Relaxed structures: BaSrO4

In BaSrO4 at 12 GPa, every Ba atom was replaced by Mg, Ca or Ra. Each began in the structure of BaSrO4, and the atoms and the lattice relaxed at 12 GPa within its symmetry.

BaSrO4 (C2/m), at 12 GPa, relaxed in HSE06 (VASP):
{"group": "C2/m", "cell": {"a": 6.476, "b": 5.038, "c": 5.038, "beta": 90.0}, "sites": [["Ba", "2a", 0, 0, 0], ["O", "4i", 0.112, 0.5, 0.9999], ["O", "4i", 0.1129, 0, 0.5], ["Sr", "2d", 0, 0.5, 0.5]]}

BaSrO4 (C2/m), at 12 GPa, relaxed in r2SCAN (VASP):
{"group": "C2/m", "cell": {"a": 6.495, "b": 5.042, "c": 5.042, "beta": 90.0}, "sites": [["Ba", "2a", 0, 0, 0], ["O", "4i", 0.1134, 0.5, 0.9998], ["O", "4i", 0.1145, 0, 0.5], ["Sr", "2d", 0, 0.5, 0.5]]}

BaSrO4 (started in C2/m), at 12 GPa, relaxed in LDA (SIESTA):
{"group": "Cmmm", "cell": {"a": 4.979, "b": 6.376, "c": 4.978}, "sites": [["Ba", "2a", 0, 0, 0], ["O", "4i", 0, 0.3858, 0], ["O", "4j", 0, 0.1152, 0.5], ["Sr", "2c", 0, 0.5, 0.5]]}

MgSrO4 (C2/m), at 12 GPa, relaxed in HSE06 (VASP):
{"group": "C2/m", "cell": {"a": 5.744, "b": 4.657, "c": 4.901, "beta": 96.47}, "sites": [["Mg", "2a", 0, 0, 0], ["O", "4i", 0.078, 0, 0.395], ["O", "4i", 0.1284, 0.5, 0.0237], ["Sr", "2d", 0, 0.5, 0.5]]}

MgSrO4 (C2/m), at 12 GPa, relaxed in PBEsol (VASP):
{"group": "C2/m", "cell": {"a": 5.747, "b": 4.617, "c": 4.89, "beta": 96.16}, "sites": [["Mg", "2a", 0, 0, 0], ["O", "4i", 0.0811, 0, 0.3949], ["O", "4i", 0.1297, 0.5, 0.0212], ["Sr", "2d", 0, 0.5, 0.5]]}

MgSrO4 (C2/m), at 12 GPa, relaxed in r2SCAN (VASP):
{"group": "C2/m", "cell": {"a": 5.751, "b": 4.648, "c": 4.912, "beta": 96.28}, "sites": [["Mg", "2a", 0, 0, 0], ["O", "4i", 0.0794, 0, 0.393], ["O", "4i", 0.1304, 0.5, 0.0227], ["Sr", "2d", 0, 0.5, 0.5]]}

CaSrO4 (C2/m), at 12 GPa, relaxed in HSE06 (VASP):
{"group": "C2/m", "cell": {"a": 6.345, "b": 4.719, "c": 4.718, "beta": 90.03}, "sites": [["Ca", "2a", 0, 0, 0], ["O", "4i", 0.1145, 0, 0.498], ["O", "4i", 0.1156, 0.5, 0.9998], ["Sr", "2d", 0, 0.5, 0.5]]}

CaSrO4 (C2/m), at 12 GPa, relaxed in PBEsol (VASP):
{"group": "C2/m", "cell": {"a": 6.304, "b": 4.686, "c": 4.685, "beta": 90.0}, "sites": [["Ca", "2a", 0, 0, 0], ["O", "4i", 0.1162, 0, 0.5004], ["O", "4i", 0.1175, 0.5, 0.0001], ["Sr", "2d", 0, 0.5, 0.5]]}

CaSrO4 (C2/m), at 12 GPa, relaxed in r2SCAN (VASP):
{"group": "C2/m", "cell": {"a": 6.356, "b": 4.716, "c": 4.715, "beta": 90.01}, "sites": [["Ca", "2a", 0, 0, 0], ["O", "4i", 0.116, 0, 0.4987], ["O", "4i", 0.1174, 0.5, 0.9999], ["Sr", "2d", 0, 0.5, 0.5]]}

CaSrO4 (C2/m), at 12 GPa, relaxed in LDA (SIESTA):
{"group": "C2/m", "cell": {"a": 6.219, "b": 4.649, "c": 4.647, "beta": 90.08}, "sites": [["Ca", "2a", 0, 0, 0], ["O", "4i", 0.117, 0, 0.5018], ["O", "4i", 0.1184, 0.5, 0.0009], ["Sr", "2d", 0, 0.5, 0.5]]}

RaSrO4 (C2/m), at 12 GPa, relaxed in HSE06 (VASP):
{"group": "C2/m", "cell": {"a": 6.545, "b": 5.143, "c": 5.142, "beta": 90.01}, "sites": [["O", "4i", 0.1109, 0.5, 0.9997], ["O", "4i", 0.1122, 0, 0.5], ["Ra", "2a", 0, 0, 0], ["Sr", "2d", 0, 0.5, 0.5]]}

RaSrO4 (C2/m), at 12 GPa, relaxed in PBEsol (VASP):
{"group": "C2/m", "cell": {"a": 6.486, "b": 5.109, "c": 5.108, "beta": 90.01}, "sites": [["O", "4i", 0.1132, 0.5, 0.9997], ["O", "4i", 0.1141, 0, 0.5], ["Ra", "2a", 0, 0, 0], ["Sr", "2d", 0, 0.5, 0.5]]}

RaSrO4 (C2/m), at 12 GPa, relaxed in r2SCAN (VASP):
{"group": "C2/m", "cell": {"a": 6.563, "b": 5.15, "c": 5.149, "beta": 90.02}, "sites": [["O", "4i", 0.1124, 0.5, 0.9996], ["O", "4i", 0.1138, 0, 0.5], ["Ra", "2a", 0, 0, 0], ["Sr", "2d", 0, 0.5, 0.5]]}
